Na2LaReN4 (I-4)

This crystal was built from K2LaReN4 (I-4) by replacing K by Na.

We optimised the atoms and lattice with plane-wave r2SCAN in VASP, keeping the symmetry. For comparison we relaxed it with the hybrid HSE06 (VASP) and PBEsol (Quantum ESPRESSO).

Computing times, on virtual CPUs of a shared Intel Xeon server
Method | k-points | One run
r2SCAN (VASP) | 6×6×6 | not given
PBEsol (Quantum ESPRESSO) | 6×6×6 | 2.6 min on 4 CPUs
mBJ (VASP) | 6×6×6 | not given
HSE06 (VASP) | 3×3×3 | not given
HSEsol (VASP) | 3×3×3 | not given
RPA@r2SCAN (VASP) | n/a | not given
One run is the wall time to compute the 8-atom cell from scratch, at fixed geometry with those k-points, plus any analysis of its bands, orbitals and charges, which differs between methods. Semilocal runs correct the energies, forces and stresses of HSE06 (VASP) for a coarse k-mesh, and a single run's time leaves them out. The RPA's time for a cell covers about twenty starts of its program, on the primitive cell and several k-meshes, which count as one run.

The cell's proportions changed by 26% as it relaxed. A machine-learned potential finds that this structure, once disturbed, distorts and gains at least 13 meV per atom. Spin-orbit coupling is left out of the properties listed below, though the crystal holds Re. The HSE06 k-mesh is coarse, which can put its gap about 0.05 eV off.

The crystal is tetragonal (I-4). Its primitive cell in extended XYZ format, in Å:
8
Lattice="-2.6874 2.6874 4.8457 2.6874 -2.6874 4.8457 2.6874 2.6874 -4.8457" pbc="T T T"
N 1.612 -1.054 6.232
N 1.634 1.076 -1.387
N 1.076 3.741 1.387
N 1.054 1.612 3.459
Na 0 0 0
Na 2.687 0 2.423
La 0 0 4.846
Re 0 2.687 2.423

Band gap (eV): r2SCAN gives 2.11, HSE06 gives 2.76, PBEsol gives 1.84
Formation energy (eV/atom): r2SCAN gives −0.746, HSE06 gives −0.577, PBEsol gives −0.639
Volume per atom (Å³): r2SCAN gives 17.50, HSE06 gives 17.62, PBEsol gives 17.43
Harmonic-mean electron mass (m_e): r2SCAN gives 0.888, PBEsol gives 0.833
Harmonic-mean hole mass (m_e): r2SCAN gives 2.44, PBEsol gives 2.25

In r2SCAN the gap is indirect; the valence edge is mainly N p; the conduction edge is mainly Re d. mBJ in the program VASP disagrees on the harmonic-mean electron mass, giving 1.310 m_e.

At 0 K, the machine-learned potential PET-OMat-S finds it unstable, with imaginary vibration in a supercell of 64 atoms (down to 38i cm⁻¹). The RPA's numerical error is about 5 meV per atom in a crystal with a clear gap and 15 in one without, or at times three times that, so it doesn't resolve smaller differences. In RPA@r2SCAN (VASP), at the r2SCAN geometry, this crystal's formation energy from the elements is −0.545 eV/atom.